Relaxed structures: Sn3GeS4Se4

In Sn3GeS4Se4, one S atom in 8 (next to 3 Sn) was replaced by P, Cl or Te. All runs used one cell of 24 atoms, in which the atoms and the lattice relaxed.

Sn3GeS4Se4 (P2/m), relaxed in rVV10 (our DFT code):
{"group": "P2/m", "cell": {"a": 5.985, "b": 3.777, "c": 13.068, "beta": 90.54}, "sites": [["Ge", "1b", 0, 0.5, 0], ["S", "2m", 0.2453, 0, 0.588], ["S", "2n", 0.2389, 0.5, 0.8405], ["Se", "2m", 0.2615, 0, 0.0747], ["Se", "2n", 0.2783, 0.5, 0.3342], ["Sn", "1f", 0, 0.5, 0.5], ["Sn", "2m", 0.0012, 0, 0.2471]]}

Sn3GeS4Se4 (P2/m), relaxed in r2SCAN+rVV10 (our DFT code):
{"group": "P2/m", "cell": {"a": 6.135, "b": 3.688, "c": 12.747, "beta": 90.69}, "sites": [["Ge", "1b", 0, 0.5, 0], ["S", "2m", 0.2327, 0, 0.5895], ["S", "2n", 0.2232, 0.5, 0.841], ["Se", "2m", 0.2514, 0, 0.0735], ["Se", "2n", 0.2702, 0.5, 0.3356], ["Sn", "1f", 0, 0.5, 0.5], ["Sn", "2m", 0.0083, 0, 0.2467]]}

Sn3GeS4Se4 (P2/m), relaxed in HSE06+D3(BJ) (our DFT code):
{"group": "P2/m", "cell": {"a": 5.881, "b": 3.646, "c": 12.607, "beta": 90.5}, "sites": [["Ge", "1b", 0, 0.5, 0], ["S", "2m", 0.2434, 0, 0.588], ["S", "2n", 0.2357, 0.5, 0.8418], ["Se", "2m", 0.2572, 0, 0.0742], ["Se", "2n", 0.2752, 0.5, 0.3341], ["Sn", "1f", 0, 0.5, 0.5], ["Sn", "2m", 0.0019, 0, 0.2467]]}

Sn3GeS4Se4 (P2/m), relaxed in LDA (CP2K):
{"group": "P2/m", "cell": {"a": 5.817, "b": 3.66, "c": 12.656, "beta": 90.52}, "sites": [["Ge", "1b", 0, 0.5, 0], ["S", "2m", 0.247, 0, 0.5883], ["S", "2n", 0.2391, 0.5, 0.8415], ["Se", "2m", 0.2623, 0, 0.0741], ["Se", "2n", 0.2799, 0.5, 0.3342], ["Sn", "1f", 0, 0.5, 0.5], ["Sn", "2m", 0.0039, 0, 0.2466]]}

P substituting for S (next to 3 Sn) in Sn3GeS4Se4 (P2/m), 1 in 8, relaxed in r2SCAN+D3(BJ) (our DFT code):
24
Lattice="-5.9416 3.7142 -0.2651 5.9416 3.7142 0.2651 -0.6049 3.7142 -12.7894" pbc="T T T"
Ge -0.545 5.582 -12.784
Ge -0.545 9.275 -12.784
Se -2.071 7.428 -11.84
Se 3.869 7.428 -11.606
S 0.827 5.568 -10.757
S 0.827 9.289 -10.757
Sn -0.588 3.714 -9.653
Sn -0.571 7.428 -9.635
Se -2.148 5.565 -8.505
Se 3.793 5.578 -8.24
S 0.911 3.714 -7.559
S 0.954 7.428 -7.586
Sn -0.453 5.575 -6.398
Sn 5.489 5.568 -6.133
S -1.661 3.714 -5.104
P -1.72 7.428 -5.078
Se -4.42 5.59 -4.701
Se 1.522 5.553 -4.436
Sn 0.062 3.714 -3.161
Sn -0.012 7.428 -3.124
S -1.327 1.893 -1.987
S -1.327 5.535 -1.987
Se -4.376 3.714 -1.234
Se 1.589 3.714 -0.948

P substituting for S (next to 3 Sn) in Sn3GeS4Se4 (P2/m), 1 in 8, relaxed in rVV10 (our DFT code):
24
Lattice="-5.8085 3.8132 -0.2083 5.8085 3.8132 0.2083 -0.4527 3.8132 -13.1545" pbc="T T T"
Ge -0.393 5.733 -13.149
Ge -0.393 9.52 -13.149
Se -1.948 7.626 -12.177
Se 3.859 7.626 -11.994
S 1.025 5.717 -11.045
S 1.025 9.536 -11.045
Sn -0.421 3.813 -9.924
Sn -0.401 7.626 -9.904
Se -2.055 5.715 -8.8
Se 3.753 5.725 -8.591
S 1.086 7.626 -7.75
S 1.035 3.813 -7.728
Sn -0.394 5.725 -6.581
Sn 5.414 5.715 -6.372
S -1.655 3.813 -5.292
P -1.733 7.626 -5.238
Se -4.211 5.753 -4.742
Se 1.598 5.686 -4.533
Sn 0.067 3.813 -3.261
Sn -0.025 7.626 -3.21
S -1.362 1.946 -2.069
S -1.362 5.68 -2.069
Se -4.209 3.813 -1.202
Se 1.625 3.813 -0.977

P substituting for S (next to 3 Sn) in Sn3GeS4Se4 (P2/m), 1 in 8, relaxed in r2SCAN+rVV10 (our DFT code):
24
Lattice="-5.9519 3.717 -0.2673 5.9519 3.717 0.2673 -0.6101 3.717 -12.7969" pbc="T T T"
Ge -0.551 5.586 -12.791
Ge -0.551 9.282 -12.791
Se -2.078 7.434 -11.845
Se 3.872 7.434 -11.61
S 0.826 5.572 -10.764
S 0.826 9.296 -10.764
Sn -0.592 3.717 -9.658
Sn -0.575 7.434 -9.64
Se -2.154 5.569 -8.51
Se 3.798 5.582 -8.243
S 0.911 3.717 -7.563
S 0.954 7.434 -7.591
Sn -0.455 5.579 -6.402
Sn 5.497 5.572 -6.134
S -1.666 3.717 -5.106
P -1.726 7.434 -5.081
Se -4.43 5.594 -4.707
Se 1.522 5.557 -4.439
Sn 0.06 3.717 -3.164
Sn -0.014 7.434 -3.126
S -1.331 1.895 -1.987
S -1.331 5.539 -1.987
Se -4.385 3.717 -1.238
Se 1.591 3.717 -0.95

P substituting for S (next to 3 Sn) in Sn3GeS4Se4 (P2/m), 1 in 8, relaxed in LDA (CP2K):
24
Lattice="-5.5924 3.6973 -0.1858 5.5924 3.6973 0.1858 -0.4004 3.6973 -12.7462" pbc="T T T"
Ge -0.34 5.556 -12.742
Ge -0.34 9.233 -12.742
Se -1.852 7.395 -11.803
Se 3.74 7.395 -11.639
S 1.042 5.545 -10.714
S 1.042 9.245 -10.714
Sn -0.374 3.697 -9.616
Sn -0.361 7.395 -9.601
Se -1.966 5.54 -8.532
Se 3.627 5.552 -8.346
S 1.05 3.697 -7.48
S 1.094 7.395 -7.503
Sn -0.361 5.556 -6.37
Sn 5.232 5.536 -6.184
S -1.61 3.697 -5.132
P -1.686 7.395 -5.084
Se -4.03 5.579 -4.568
Se 1.563 5.513 -4.383
Sn 0.065 3.697 -3.156
Sn -0.021 7.395 -3.121
S -1.331 1.884 -1.996
S -1.331 5.51 -1.996
Se -4.04 3.697 -1.145
Se 1.577 3.697 -0.947

Cl substituting for S (next to 3 Sn) in Sn3GeS4Se4 (P2/m), 1 in 8, relaxed in r2SCAN+D3(BJ) (our DFT code):
24
Lattice="-6.1556 3.7106 -0.0473 6.1556 3.7106 0.0473 -0.1008 3.7106 -12.7745" pbc="T T T"
Ge -0.097 5.582 -12.746
Ge -0.097 9.261 -12.746
Se -1.657 7.421 -11.832
Se 4.506 7.421 -11.79
S 1.311 5.582 -10.689
S 1.311 9.26 -10.689
Sn -0.108 3.711 -9.683
Sn -0.124 7.421 -9.645
Se -1.694 5.557 -8.478
Se 4.461 5.574 -8.43
S 1.45 3.711 -7.574
S 1.343 7.421 -7.496
Sn 0.024 1.938 -6.455
Sn 0.024 5.483 -6.455
S -1.459 3.711 -5.282
Cl -1.562 7.421 -5.259
Se -4.608 5.535 -4.335
Se 1.547 5.597 -4.287
Sn -0.042 3.711 -3.124
Sn 0.068 7.421 -2.996
S -1.43 1.83 -2.095
S -1.43 5.592 -2.095
Se 1.527 3.711 -0.956
Se -4.572 3.711 -0.932

Cl substituting for S (next to 3 Sn) in Sn3GeS4Se4 (P2/m), 1 in 8, relaxed in rVV10 (our DFT code):
24
Lattice="-6.0003 3.7957 -0.0333 6.0003 3.7957 0.0333 -0.0665 3.7957 -13.1278" pbc="T T T"
Ge -0.054 5.712 -13.092
Ge -0.054 9.471 -13.092
Se -1.649 7.591 -12.127
Se 4.354 7.591 -12.11
S 1.408 5.705 -10.981
S 1.408 9.477 -10.981
Sn -0.042 3.796 -9.941
Sn -0.049 7.591 -9.898
Se -1.681 5.685 -8.726
Se 4.32 5.702 -8.692
S 1.516 3.796 -7.76
S 1.416 7.591 -7.686
Sn 0.051 1.984 -6.631
Sn 0.051 5.608 -6.631
S -1.493 3.796 -5.454
Cl -1.604 7.591 -5.427
Se -4.434 5.659 -4.423
Se 1.567 5.728 -4.389
Sn -0.09 3.796 -3.227
Sn 0.023 7.591 -3.084
S -1.501 1.877 -2.161
S -1.501 5.714 -2.161
Se -4.384 3.796 -0.975
Se 1.557 3.796 -1.014

Cl substituting for S (next to 3 Sn) in Sn3GeS4Se4 (P2/m), 1 in 8, relaxed in r2SCAN+rVV10 (our DFT code):
24
Lattice="-6.1628 3.7119 -0.0452 6.1628 3.7119 0.0452 -0.0964 3.7119 -12.7791" pbc="T T T"
Ge -0.092 5.584 -12.751
Ge -0.092 9.264 -12.751
Se -1.653 7.424 -11.836
Se 4.516 7.424 -11.796
S 1.319 5.585 -10.692
S 1.319 9.263 -10.692
Sn -0.102 3.712 -9.686
Sn -0.119 7.424 -9.647
Se -1.692 5.559 -8.482
Se 4.47 5.576 -8.437
S 1.456 3.712 -7.574
S 1.349 7.424 -7.498
Sn 0.026 1.939 -6.457
Sn 0.026 5.485 -6.457
S -1.461 3.712 -5.285
Cl -1.563 7.424 -5.262
Se -4.613 5.538 -4.333
Se 1.549 5.598 -4.288
Sn -0.044 3.712 -3.126
Sn 0.066 7.424 -2.998
S -1.434 1.83 -2.096
S -1.434 5.594 -2.096
Se 1.528 3.712 -0.957
Se -4.577 3.712 -0.931

Cl substituting for S (next to 3 Sn) in Sn3GeS4Se4 (P2/m), 1 in 8, relaxed in HSE06+D3(BJ) (our DFT code):
24
Lattice="-5.9162 3.6749 -0.0449 5.9162 3.6749 0.0449 -0.0929 3.6749 -12.6229" pbc="T T T"
Ge -0.092 5.528 -12.597
Ge -0.092 9.172 -12.597
Se -1.621 7.35 -11.678
Se 4.3 7.35 -11.646
S 1.342 5.526 -10.581
S 1.342 9.173 -10.581
Sn -0.059 3.675 -9.574
Sn -0.07 7.35 -9.533
Se -1.648 5.504 -8.395
Se 4.268 5.521 -8.351
S 1.464 3.675 -7.472
S 1.359 7.35 -7.396
Sn 0.033 1.92 -6.378
Sn 0.033 5.429 -6.378
S -1.462 3.675 -5.234
Cl -1.562 7.35 -5.207
Se -4.405 5.482 -4.259
Se 1.512 5.543 -4.214
Sn -0.087 3.675 -3.085
Sn 0.019 7.35 -2.958
S -1.457 1.815 -2.05
S -1.457 5.534 -2.05
Se 1.495 3.675 -0.956
Se -4.365 3.675 -0.927

Cl substituting for S (next to 3 Sn) in Sn3GeS4Se4 (P2/m), 1 in 8, relaxed in LDA (CP2K):
24
Lattice="-5.8565 3.6761 -0.0424 5.8565 3.6761 0.0424 -0.0863 3.6761 -12.6915" pbc="T T T"
Ge -0.087 5.53 -12.668
Ge -0.087 9.174 -12.668
Se -1.626 7.352 -11.744
Se 4.234 7.352 -11.713
S 1.346 5.527 -10.649
S 1.346 9.178 -10.649
Sn -0.07 3.676 -9.618
Sn -0.079 7.352 -9.579
Se -1.66 5.505 -8.439
Se 4.197 5.523 -8.396
S 1.474 3.676 -7.51
S 1.374 7.352 -7.437
Sn 0.038 1.922 -6.412
Sn 0.038 5.43 -6.412
S -1.469 3.676 -5.259
Cl -1.579 7.352 -5.232
Se -4.324 5.483 -4.285
Se 1.533 5.545 -4.243
Sn -0.064 3.676 -3.111
Sn 0.037 7.352 -2.981
S -1.453 1.821 -2.049
S -1.453 5.531 -2.049
Se 1.51 3.676 -0.956
Se -4.296 3.676 -0.931

Te substituting for S (next to 3 Sn) in Sn3GeS4Se4 (P2/m), 1 in 8, relaxed in r2SCAN+D3(BJ) (our DFT code):
24
Lattice="-6.2106 3.713 0.0131 6.2106 3.713 -0.0131 0.0338 3.713 -12.8453" pbc="T T T"
Ge 0.06 5.584 -12.833
Ge 0.06 9.268 -12.833
Se 4.734 7.426 -11.957
Se -1.474 7.426 -11.891
S 1.432 5.575 -10.794
S 1.432 9.278 -10.794
Sn 0.007 3.713 -9.727
Sn 0.009 7.426 -9.675
Se -1.594 5.542 -8.611
Se 4.617 5.597 -8.624
S 1.466 3.713 -7.575
S 1.466 7.426 -7.558
Sn 0.035 1.883 -6.454
Sn 0.035 5.543 -6.454
S -1.382 3.713 -5.301
Te -1.802 7.426 -5.31
Se -4.577 5.532 -4.253
Se 1.634 5.607 -4.266
Sn 0.064 3.713 -3.164
Sn 0.014 7.426 -3.088
S -1.353 1.892 -1.998
S -1.353 5.534 -1.998
Se -4.653 3.713 -0.904
Se 1.564 3.713 -0.929

Te substituting for S (next to 3 Sn) in Sn3GeS4Se4 (P2/m), 1 in 8, relaxed in rVV10 (our DFT code):
24
Lattice="-6.0444 3.8074 -0.0007 6.0444 3.8074 0.0007 0.0036 3.8074 -13.1822" pbc="T T T"
Ge 0.026 5.728 -13.169
Ge 0.026 9.501 -13.169
Se -1.531 7.615 -12.179
Se 4.501 7.615 -12.237
S 1.462 5.714 -11.079
S 1.462 9.515 -11.079
Sn 0.007 3.807 -9.989
Sn 0.025 7.615 -9.924
Se -1.627 5.684 -8.841
Se 4.418 5.738 -8.841
S 1.493 3.807 -7.778
S 1.503 7.615 -7.755
Sn -6.007 5.741 -6.629
Sn 0.038 5.681 -6.628
Te -1.865 7.615 -5.479
S -1.416 3.807 -5.446
Se -4.399 5.651 -4.359
Se 1.645 5.771 -4.358
Sn 0.034 3.807 -3.252
Sn -0.064 7.615 -3.153
S -1.424 1.955 -2.044
S -1.424 5.66 -2.044
Se -4.471 3.807 -0.965
Se 1.591 3.807 -0.974

Te substituting for S (next to 3 Sn) in Sn3GeS4Se4 (P2/m), 1 in 8, relaxed in r2SCAN+rVV10 (our DFT code):
24
Lattice="-6.2184 3.7147 0.0125 6.2184 3.7147 -0.0125 0.0327 3.7147 -12.8519" pbc="T T T"
Ge 0.058 5.587 -12.84
Ge 0.058 9.272 -12.84
Se 4.739 7.429 -11.961
Se -1.477 7.429 -11.896
S 1.434 5.577 -10.8
S 1.434 9.282 -10.8
Sn 0.009 3.715 -9.732
Sn 0.01 7.429 -9.679
Se -1.595 5.544 -8.615
Se 4.624 5.6 -8.628
S 1.47 3.715 -7.579
S 1.469 7.429 -7.561
Sn 0.035 1.884 -6.457
Sn 0.035 5.545 -6.457
S -1.385 3.715 -5.305
Te -1.805 7.429 -5.314
Se -4.584 5.534 -4.254
Se 1.634 5.61 -4.267
Sn 0.061 3.715 -3.166
Sn 0.011 7.429 -3.09
S -1.358 1.893 -1.998
S -1.358 5.537 -1.998
Se -4.661 3.715 -0.906
Se 1.565 3.715 -0.931

Te substituting for S (next to 3 Sn) in Sn3GeS4Se4 (P2/m), 1 in 8, relaxed in HSE06+D3(BJ) (our DFT code):
24
Lattice="-5.9428 3.6709 0.0098 5.9428 3.6709 -0.0098 0.0259 3.6709 -12.708" pbc="T T T"
Ge 0.044 5.521 -12.696
Ge 0.044 9.162 -12.696
Se 4.474 7.342 -11.813
Se -1.462 7.342 -11.747
S 1.436 5.511 -10.695
S 1.436 9.172 -10.695
Sn 0.03 3.671 -9.626
Sn 0.039 7.342 -9.569
Se -1.561 5.481 -8.52
Se 4.382 5.531 -8.53
S 1.474 3.671 -7.498
S 1.482 7.342 -7.47
Sn -5.89 5.53 -6.374
Sn 0.053 5.482 -6.384
S -1.377 3.671 -5.261
Te -1.787 7.342 -5.281
Se -4.342 5.46 -4.187
Se 1.6 5.552 -4.197
Sn 0.022 3.671 -3.132
Sn -0.042 7.342 -3.051
S -1.383 1.876 -1.963
S -1.383 5.466 -1.963
Se -4.424 3.671 -0.91
Se 1.529 3.671 -0.935

Te substituting for S (next to 3 Sn) in Sn3GeS4Se4 (P2/m), 1 in 8, relaxed in LDA (CP2K):
24
Lattice="-5.896 3.6885 0.0048 5.896 3.6885 -0.0048 0.0152 3.6885 -12.7594" pbc="T T T"
Ge 0.038 5.549 -12.746
Ge 0.038 9.206 -12.746
Se 4.406 7.377 -11.858
Se -1.482 7.377 -11.797
S 1.433 5.538 -10.736
S 1.433 9.216 -10.736
Sn 0.01 3.689 -9.671
Sn 0.017 7.377 -9.61
Se -1.579 5.504 -8.556
Se 4.317 5.561 -8.56
S 1.475 3.689 -7.533
S 1.475 7.377 -7.508
Sn 0.042 5.505 -6.414
Sn -5.854 5.56 -6.409
S -1.382 3.689 -5.276
Te -1.807 7.377 -5.3
Se -4.291 5.474 -4.212
Se 1.605 5.592 -4.217
Sn 0.045 3.689 -3.144
Sn -0.052 7.377 -3.051
S -1.386 1.892 -1.967
S -1.386 5.485 -1.967
Se -4.363 3.689 -0.92
Se 1.549 3.689 -0.936
